Relaxed structures: TaFeB

In TaFeB, one B atom in 9 (6-fold site) was replaced by C, O or P. All runs used one cell of 27 atoms, in which the atoms and the lattice relaxed.

TaFeB (P31m), spin-polarized, relaxed in PBEsol (VASP):
{"group": "P31m", "cell": {"a": 5.913, "c": 3.172}, "sites": [["B", "1a", 0, 0, 0.5], ["B", "2b", "1/3", "2/3", 0.9999], ["Fe", "3c", 0, 0.7608, 0.0001], ["Ta", "3c", 0, 0.4112, 0.5]]}

C substituting for B (6-fold site) in TaFeB (P31m), 1 in 9, spin-polarized, relaxed in PBEsol (VASP):
{"group": "R3m", "cell": {"a": 10.212, "c": 9.53}, "sites": [["B", "3a", 0, 0, 0.4971], ["B", "3a", 0, 0, 0.8369], ["B", "18c", 0.0012, 0.3339, 0.3333], ["C", "3a", 0, 0, 0.166], ["Fe", "9b", 0.0791, 0.1582, 0.0079], ["Fe", "9b", 0.0791, 0.1582, 0.3244], ["Fe", "9b", 0.0794, 0.1589, 0.6679], ["Ta", "9b", 0.195, 0.3899, 0.8333], ["Ta", "9b", 0.1962, 0.3924, 0.5007], ["Ta", "9b", 0.1983, 0.3966, 0.1658]]}

O substituting for B (6-fold site) in TaFeB (P31m), 1 in 9, spin-polarized, relaxed in PBEsol (VASP):
{"group": "R3m", "cell": {"a": 10.2, "c": 9.644}, "sites": [["B", "3a", 0, 0, 0.5123], ["B", "3a", 0, 0, 0.82], ["B", "18c", 0.0023, 0.331, 0.0017], ["Fe", "9b", 0.0817, 0.1635, 0.977], ["Fe", "9b", 0.0824, 0.1649, 0.6708], ["Fe", "9b", 0.0827, 0.1653, 0.3592], ["O", "3a", 0, 0, 0.1138], ["Ta", "9b", 0.1917, 0.3834, 0.1731], ["Ta", "9b", 0.1948, 0.3896, 0.4983], ["Ta", "9b", 0.2078, 0.4156, 0.836]]}

P substituting for B (6-fold site) in TaFeB (P31m), 1 in 9, spin-polarized, relaxed in PBEsol (VASP):
{"group": "R3m", "cell": {"a": 10.268, "c": 9.653}, "sites": [["B", "3a", 0, 0, 0.5025], ["B", "3a", 0, 0, 0.8243], ["B", "18c", 0, 0.3313, 0.0007], ["Fe", "9b", 0.08, 0.1601, 0.6576], ["Fe", "9b", 0.0807, 0.1614, 0.9903], ["Fe", "9b", 0.0815, 0.163, 0.3503], ["P", "3a", 0, 0, 0.1713], ["Ta", "9b", 0.1924, 0.3848, 0.1686], ["Ta", "9b", 0.1932, 0.3864, 0.8341], ["Ta", "9b", 0.1975, 0.3949, 0.4984]]}
